Relaxed structures: PdHg

In PdHg, every Pd atom was replaced by Mn, Ni or Pt. Each began in the structure of PdHg, and the atoms and the lattice relaxed within its symmetry.

PtHg (P4/mmm), relaxed in PBE (GPAW):
{"group": "P4/mmm", "cell": {"a": 3.035, "c": 3.938}, "sites": [["Hg", "1a", 0, 0, 0], ["Pt", "1d", 0.5, 0.5, 0.5]]}

MnHg (P4/mmm), held on the lattice of PdHg, spin-polarized, relaxed in PBEsol (VASP):
{"group": "P4/mmm", "cell": {"a": 3.023, "c": 3.734}, "sites": [["Hg", "1a", 0, 0, 0], ["Mn", "1d", 0.5, 0.5, 0.5]]}

MnHg (P4/mmm), held on the lattice of PdHg, spin-polarized, relaxed in PBE (GPAW):
{"group": "P4/mmm", "cell": {"a": 3.09, "c": 3.788}, "sites": [["Hg", "1a", 0, 0, 0], ["Mn", "1d", 0.5, 0.5, 0.5]]}

MnHg (P4/mmm), held on the lattice of PdHg, spin-polarized, relaxed in r2SCAN (VASP):
{"group": "P4/mmm", "cell": {"a": 3.054, "c": 3.785}, "sites": [["Hg", "1a", 0, 0, 0], ["Mn", "1d", 0.5, 0.5, 0.5]]}
